Tetragonal HfCuSn from first principles

The starting structure is a calculated one from the Alexandria database (agm001022887).

Method
The DFT code relaxed the cell in r2SCAN, with the DFT code's soft PAW datasets, plane waves to 500 eV, Gaussian smearing of 0.1 eV. A copy was also relaxed with the hybrid HSE06.

Computing times, on virtual CPUs of a shared AMD EPYC server
Method | k-points | One run
r2SCAN | 9×9×5 | 48 s on 1 CPU
r2SCAN+SOC | 9×9×5 | 97 s on 1 CPU
HSE06 | 7×7×4 | 54 s on 4 CPUs
One run is the wall time to compute the 6-atom cell from scratch, at fixed geometry with those k-points, plus any analysis of its bands, orbitals and charges, which differs between methods.

The plasma energy is the unscreened one, from the bands' slopes on the Fermi surface, which was sampled on a fine grid of its own, and not on the k-mesh. It is not the plasmon's energy, which is shifted by transitions between bands. Among metals that have been measured, Drude fits to optical data mostly come within 10% of such values for simple and noble metals. They are up to about 40% lower for transition metals and their compounds, and lower still for strongly correlated ones. The mean over directions is a root mean square. Spin-orbit coupling can matter with Hf: in tests on metals with 5d elements, it lowered the plasma energy by 5% typically and 17% at most. The resistivity is only the part that phonons cause in a perfect, ordered crystal, by the Boltzmann equation with harmonic phonons and no thermal expansion. In tests, half of 74 compounds measured 1.1 to 2 times r2SCAN's value, or 1.2 to 2.1 times PBEsol's, in part from their defects. A quarter measured more, carbides often several times as much, and a few about a third less than was computed. Spin-orbit coupling is left out, and can matter with Hf: in tests with Ta, W, Re, Ir and Pt, leaving it out put the resistivity 4 to 36% low. The mean over directions is the inverse of the mean conductivity, and is near a polycrystal's value. HSE06 tends to make a metal's bands too wide and its moments too large, so a GGA is often nearer to measurement.

Structure
The crystal is tetragonal (P4/nmm). Its primitive cell in POSCAR format:
HfCuSn
1.0
3.9887 0 0
0 3.9887 0
0 0 7.0129
Cu Sn Hf
2 2 2
Direct
0 0 0
0.5 0.5 0
0.5 0 0.7606
0 0.5 0.2394
0.5 0 0.349
0 0.5 0.651

Properties
Property | r2SCAN | HSE06
Formation energy (eV/atom) | −0.230 | −0.283
Volume per atom (Å³) | 18.60 | 18.80
Resistivity from phonons at 300 K (mean over directions), in μΩ cm | 24.1 | n/a
Drude plasma energy (mean over directions), in eV | 4.61 | n/a

It has no band gap in r2SCAN. It has none in HSE06 either.

Experiment
A sample of this composition has been made, with a cell that fits P63mc (Romaka et al., 2024).

Stability
At 0 K, r2SCAN finds no imaginary vibration in a supercell of 108 atoms, though the machine-learned potential SevenNet-l3i5 finds it unstable, with imaginary vibration in a supercell of 48 atoms (down to 52i cm⁻¹).